Relaxed structures: CdZnSSe

In CdZnSSe, one Cd atom in 8 was replaced by Al or Ag. All runs used one cell of 32 atoms, in which the atoms and the lattice relaxed.

Al substituting for Cd in CdZnSSe (Pmm2), 1 in 8, relaxed in PBE (GPAW):
{"group": "Fmm2", "cell": {"a": 16.345, "b": 16.474, "c": 11.677}, "sites": [["Al", "4a", 0, 0, 0.7566], ["Cd", "4a", 0, 0, 0.2573], ["Cd", "8b", 0.25, 0.25, 0.2567], ["Cd", "8c", 0, 0.2493, 0.755], ["Cd", "8d", 0.2496, 0, 0.2588], ["S", "8c", 0, 0.114, 0.8742], ["S", "8c", 0, 0.126, 0.3867], ["S", "16e", 0.2472, 0.1246, 0.3881], ["Se", "8d", 0.1168, 0, 0.6248], ["Se", "8d", 0.1258, 0, 0.1132], ["Se", "16e", 0.1246, 0.2474, 0.111], ["Zn", "16e", 0.1226, 0.1265, 0.4964], ["Zn", "16e", 0.1273, 0.1224, 0.9912]]}

Ag substituting for Cd in CdZnSSe (Pmm2), 1 in 8, spin-polarized, relaxed in PBE (GPAW):
{"group": "Fmm2", "cell": {"a": 16.06, "b": 16.427, "c": 11.847}, "sites": [["Ag", "4a", 0, 0, 0.7598], ["Cd", "4a", 0, 0, 0.256], ["Cd", "8b", 0.25, 0.25, 0.2574], ["Cd", "8c", 0, 0.2465, 0.7583], ["Cd", "8d", 0.245, 0, 0.7571], ["S", "8c", 0, 0.1237, 0.8876], ["S", "8c", 0, 0.1257, 0.3834], ["S", "16e", 0.2491, 0.1248, 0.8861], ["Se", "8d", 0.1202, 0, 0.6106], ["Se", "8d", 0.1274, 0, 0.1136], ["Se", "16e", 0.1249, 0.249, 0.6126], ["Zn", "16e", 0.1235, 0.1256, 0.9953], ["Zn", "16e", 0.1247, 0.1246, 0.4931]]}
